Relaxed structures: ScNiGe

Films of ScNiGe with (010) faces were cut to different thicknesses. Each has the bulk's composition, and bare surfaces. The in-plane lattice was held at the bulk's, and all atoms relaxed.

ScNiGe (Pnma), relaxed in r2SCAN (VASP):
{"group": "Pnma", "cell": {"a": 6.475, "b": 4.066, "c": 7.033}, "sites": [["Ge", "4c", 0.2041, 0.25, 0.4075], ["Ni", "4c", 0.1872, 0.75, 0.5794], ["Sc", "4c", 0.0061, 0.25, 0.7927]]}

ScNiGe (Pnma), relaxed in PBEsol (Quantum ESPRESSO):
{"group": "Pnma", "cell": {"a": 6.395, "b": 4.046, "c": 6.993}, "sites": [["Ge", "4c", 0.2032, 0.25, 0.4077], ["Ni", "4c", 0.1896, 0.75, 0.5797], ["Sc", "4c", 0.0059, 0.25, 0.7933]]}

The (010) surface of ScNiGe (Pnma), 4.0 Å film, relaxed in r2SCAN (VASP):
12
Lattice="7.0337 0 0 0 6.4746 0 0 0 15.0249" pbc="T T F"
Ge 3.153 0.987 6.381
Ge 0.364 4.224 6.381
Sc 5.753 0.128 6.644
Ni 0.971 1.876 6.587
Sc 4.798 3.365 6.644
Ni 2.546 5.114 6.587
Ni 4.488 1.361 8.438
Sc 2.236 3.109 8.381
Ni 6.062 4.598 8.438
Sc 1.281 6.346 8.381
Ge 6.669 2.25 8.644
Ge 3.881 5.487 8.644

The (010) surface of ScNiGe (Pnma), 4.0 Å film, relaxed in PBEsol (Quantum ESPRESSO):
12
Lattice="6.9932 0 0 0 6.3944 0 0 0 15.0249" pbc="T T F"
Ge 3.139 0.952 6.377
Ge 0.358 4.15 6.377
Sc 5.74 0.147 6.639
Ni 0.96 1.822 6.601
Sc 4.749 3.344 6.639
Ni 2.537 5.019 6.601
Ni 4.456 1.376 8.424
Sc 2.244 3.05 8.386
Ni 6.033 4.573 8.424
Sc 1.253 6.247 8.386
Ge 6.635 2.245 8.648
Ge 3.854 5.442 8.648

The (010) surface of ScNiGe (Pnma), 6.1 Å film, relaxed in r2SCAN (VASP):
18
Lattice="7.0337 0 0 0 6.4746 0 0 0 17.0499" pbc="T T F"
Ge 3.033 1.163 6.338
Ge 0.484 4.4 6.338
Sc 5.69 0.088 6.64
Ni 0.809 2.005 6.595
Sc 4.861 3.326 6.64
Ni 2.708 5.243 6.595
Ni 4.123 1.326 8.525
Ge 6.44 2.021 8.525
Sc 2.049 3.211 8.525
Ni 6.428 4.563 8.525
Ge 4.11 5.258 8.525
Sc 1.468 6.448 8.525
Sc 5.69 0.088 10.41
Sc 4.861 3.326 10.41
Ni 0.809 2.005 10.455
Ni 2.708 5.243 10.455
Ge 3.033 1.163 10.712
Ge 0.484 4.4 10.712

The (010) surface of ScNiGe (Pnma), 6.1 Å film, relaxed in PBEsol (Quantum ESPRESSO):
18
Lattice="6.9932 0 0 0 6.3944 0 0 0 17.0499" pbc="T T F"
Ge 3.026 1.129 6.348
Ge 0.47 4.326 6.348
Sc 5.682 0.113 6.644
Ni 0.808 1.946 6.604
Sc 4.808 3.31 6.644
Ni 2.689 5.143 6.604
Ni 4.101 1.333 8.525
Ge 6.399 2.033 8.525
Sc 2.051 3.168 8.525
Ni 6.389 4.53 8.525
Ge 4.091 5.23 8.525
Sc 1.445 6.365 8.525
Sc 5.682 0.113 10.406
Ni 0.808 1.946 10.446
Sc 4.808 3.31 10.406
Ni 2.689 5.143 10.446
Ge 3.026 1.129 10.702
Ge 0.47 4.326 10.702

The (010) surface of ScNiGe (Pnma), 8.1 Å film, relaxed in r2SCAN (VASP):
24
Lattice="7.0337 0 0 0 6.4746 0 0 0 19.0748" pbc="T T F"
Ge 3.376 0.17 6.234
Ge 0.141 3.408 6.234
Sc 4.344 2.918 6.655
Sc 6.206 6.155 6.655
Ni 1.657 1.664 6.813
Ni 1.86 4.901 6.813
Ge 6.513 1.87 8.305
Ge 4.037 5.108 8.305
Ni 3.94 1.183 8.456
Ni 6.61 4.42 8.456
Sc 2.021 3.214 8.828
Sc 1.496 6.451 8.828
Sc 5.538 0.023 10.247
Sc 5.013 3.26 10.247
Ni 0.424 2.054 10.619
Ni 3.093 5.292 10.619
Ge 2.996 1.367 10.769
Ge 0.521 4.604 10.769
Ni 5.174 1.574 12.262
Ni 5.377 4.811 12.262
Sc 0.827 0.32 12.42
Sc 2.689 3.557 12.42
Ge 6.893 3.067 12.841
Ge 3.658 6.304 12.841

The (010) surface of ScNiGe (Pnma), 8.1 Å film, relaxed in PBEsol (Quantum ESPRESSO):
24
Lattice="6.9932 0 0 0 6.3944 0 0 0 19.0748" pbc="T T F"
Ge 3.37 0.166 6.235
Ge 0.127 3.363 6.235
Sc 4.31 2.902 6.658
Sc 6.18 6.1 6.658
Ni 1.638 1.626 6.835
Ni 1.859 4.824 6.835
Ge 6.469 1.855 8.315
Ge 4.021 5.052 8.315
Ni 3.92 1.179 8.456
Ni 6.569 4.376 8.456
Sc 2.016 3.17 8.842
Sc 1.48 6.367 8.842
Sc 5.513 0.027 10.233
Sc 4.977 3.224 10.233
Ni 0.424 2.019 10.619
Ni 3.073 5.216 10.619
Ge 2.972 1.343 10.76
Ge 0.524 4.54 10.76
Ni 5.134 1.571 12.24
Ni 5.356 4.768 12.24
Sc 0.813 0.295 12.417
Sc 2.683 3.492 12.417
Ge 6.867 3.031 12.84
Ge 3.623 6.229 12.84
